Crystal record: TiW7O16 (P1)

TiW7O16 was derived from TiO2 (P21/c) by replacing 87.5% of the Ti by W in an ordered pattern.

Method
The geometry is from r2SCAN (VASP, 520 eV cutoff). Values from PBEsol (VASP) follow a separate relaxation.

Computing times, on virtual CPUs of a shared Intel Xeon server
Method | k-points | One run
r2SCAN (VASP) | 6×5×5 | not given
PBEsol (VASP) | 6×5×5 | not given
HSE06 (VASP) | 3×3×3 | not given
PBEsol+DMFT (w2dynamics) | 6×6×6 | 14 min on 16 CPUs
One run is the wall time to compute the 24-atom cell from scratch, at fixed geometry with those k-points, plus any analysis of its bands, orbitals and charges, which differs between methods. DMFT's k-points and times are for primitive cells, which can have fewer atoms, and one run covers its bands and all the iterations of its loop.

The density of states is a broadened average over interpolated bands, and can be 20% or more from the value at the Fermi level itself.

Structure
The crystal is triclinic, P1 (No. 1), with a = 6.406 Å, b = 6.675 Å, c = 6.689 Å, α = 87.1°, β = 67.2°, γ = 67.4°. Its sites are O (0.523, 0.403, 0.154), (0.527, 0.900, 0.651), (0.483, 0.097, 0.338), (0.471, 0.595, 0.847), (0.969, 0.857, 0.099), (0.985, 0.337, 0.591), (0.017, 0.654, 0.409), (0.019, 0.159, 0.907), (0.614, 0.809, 0.015), (0.624, 0.307, 0.513), (0.386, 0.687, 0.482), (0.378, 0.196, 0.983), (0.876, 0.491, 0.193), (0.893, 0.974, 0.695), (0.122, 0.013, 0.312), (0.114, 0.521, 0.808); W (0.291, 0.922, 0.983), (0.299, 0.416, 0.481), (0.703, 0.569, 0.524), (0.702, 0.081, 0.007), (0.213, 0.014, 0.576), (0.194, 0.526, 0.082), (0.794, 0.483, 0.917); Ti (0.804, 0.988, 0.433).

Properties
Formation energy (eV/atom): r2SCAN gives −1.972, PBEsol gives −1.908
Volume per atom (Å³): r2SCAN gives 10.08, PBEsol gives 9.96
Density of states within 0.4 eV of E_F (states/eV per atom): r2SCAN gives 0.27, PBEsol gives 0.32

It has no band gap in r2SCAN, and the states at the Fermi level are mainly W d. The machine-learned potential SevenNet-0 has no result, as it relaxes the crystal to another structure. Dynamical mean-field theory (PBEsol+DMFT in w2dynamics; U = 4.6 eV and J = 0.57 eV on Ti d; a static U of 8 eV on O p) describes the paramagnet at 600 K. Such results depend on U and J, and some true Mott insulators stay metals. The paramagnet is a Fermi liquid. It has a mass enhancement of 1.1 and no large unscreened d moment.